Tetragonal LaAuTe from first principles

The starting structure is a calculated one from the Alexandria database (agm001036856).

r2SCAN: meta-GGA DFT (our DFT code), gave the structure
PBEsol: plane-wave DFT (our DFT code), relaxed for itself
PET-OMat-S: machine-learned potential, relaxed for itself

Computing times, on virtual CPUs of a shared Intel Xeon server
Method | k-points | One run
r2SCAN (our DFT code) | 8×8×4 | 2.3 min on 1 CPU
r2SCAN (VASP) | 8×8×4 | not given
PBEsol (our DFT code) | 8×8×4 | 62 s on 1 CPU
r2SCAN+SOC (our DFT code) | 8×8×4 | 3.5 min on 2 CPUs
TASK (VASP) | 8×8×4 | not given
HISS (our DFT code) | 8×8×4 | 3 min on 6 CPUs
HSE06 (our DFT code) | 8×8×4 | 3.3 min on 6 CPUs
PET-OMat-S | n/a | under 1 s on 1 CPU
One run is the wall time to compute the 6-atom cell from scratch, at fixed geometry with those k-points, plus any analysis of its bands, orbitals and charges, which differs between methods.

Property | r2SCAN | PBEsol | PET-OMat-S
Formation energy (eV/atom) | −1.332 | −1.114 | −1.173
Volume per atom (Å³) | 29.33 | 27.77 | 29.39
Bulk modulus (GPa) | n/a | n/a | 55
Highest TO phonon at Γ (cm⁻¹) | 126 | 136 | 124

It has no band gap in r2SCAN. It has none in HISS either.

At 0 K, r2SCAN finds no imaginary vibration at the zone centre, though PBEsol finds almost no stiffness against one strain.

The crystal is tetragonal, P4/nmm (No. 129, origin choice 1), with a = 4.505 Å, c = 8.670 Å. Its sites are Te 2c (0, 1/2, 0.354); La 2c (1/2, 0, 0.257); Au 2a (0, 0, 0).